Relaxed structures: Ti2Ta2Ru5Ni

A uniaxial stress strained Ti2Ta2Ru5Ni along [100]. Positive strain is tensile. The atoms and the rest of the lattice relaxed, so that the only stress is the imposed one.

Ti2Ta2Ru5Ni (P4mm), -1.2% uniaxial strain along [100], spin-polarized, relaxed in PBEsol (Quantum ESPRESSO):
{"group": "Pmm2", "cell": {"a": 3.068, "b": 3.122, "c": 14.845}, "sites": [["Ni", "1d", 0.5, 0.5, 0.9961], ["Ru", "1a", 0, 0, 0.0876], ["Ru", "1a", 0, 0, 0.2948], ["Ru", "1a", 0, 0, 0.4981], ["Ru", "1a", 0, 0, 0.7088], ["Ru", "1a", 0, 0, 0.9105], ["Ta", "1d", 0.5, 0.5, 0.1837], ["Ta", "1d", 0.5, 0.5, 0.6061], ["Ti", "1d", 0.5, 0.5, 0.3954], ["Ti", "1d", 0.5, 0.5, 0.8189]]}

Ti2Ta2Ru5Ni (P4mm), -2.4% uniaxial strain along [100], spin-polarized, relaxed in PBEsol (Quantum ESPRESSO):
{"group": "Pmm2", "cell": {"a": 3.03, "b": 3.139, "c": 14.882}, "sites": [["Ni", "1d", 0.5, 0.5, 0.9963], ["Ru", "1a", 0, 0, 0.0874], ["Ru", "1a", 0, 0, 0.2949], ["Ru", "1a", 0, 0, 0.4979], ["Ru", "1a", 0, 0, 0.709], ["Ru", "1a", 0, 0, 0.9105], ["Ta", "1d", 0.5, 0.5, 0.1839], ["Ta", "1d", 0.5, 0.5, 0.606], ["Ti", "1d", 0.5, 0.5, 0.3955], ["Ti", "1d", 0.5, 0.5, 0.8187]]}

Ti2Ta2Ru5Ni (P4mm), -3.6% uniaxial strain along [100], spin-polarized, relaxed in PBEsol (Quantum ESPRESSO):
{"group": "Pmm2", "cell": {"a": 2.993, "b": 3.155, "c": 14.92}, "sites": [["Ni", "1d", 0.5, 0.5, 0.9969], ["Ru", "1a", 0, 0, 0.087], ["Ru", "1a", 0, 0, 0.2951], ["Ru", "1a", 0, 0, 0.4976], ["Ru", "1a", 0, 0, 0.7092], ["Ru", "1a", 0, 0, 0.9103], ["Ta", "1d", 0.5, 0.5, 0.1841], ["Ta", "1d", 0.5, 0.5, 0.606], ["Ti", "1d", 0.5, 0.5, 0.3955], ["Ti", "1d", 0.5, 0.5, 0.8184]]}

Ti2Ta2Ru5Ni (P4mm), -3.6% uniaxial strain along [100], other dimensions held, spin-polarized, relaxed in PBEsol (Quantum ESPRESSO):
{"group": "Pmm2", "cell": {"a": 2.993, "b": 3.105, "c": 14.801}, "sites": [["Ni", "1d", 0.5, 0.5, 0.9967], ["Ru", "1a", 0, 0, 0.0866], ["Ru", "1a", 0, 0, 0.2953], ["Ru", "1a", 0, 0, 0.4973], ["Ru", "1a", 0, 0, 0.7097], ["Ru", "1a", 0, 0, 0.9101], ["Ta", "1d", 0.5, 0.5, 0.1845], ["Ta", "1d", 0.5, 0.5, 0.6059], ["Ti", "1d", 0.5, 0.5, 0.3958], ["Ti", "1d", 0.5, 0.5, 0.8181]]}
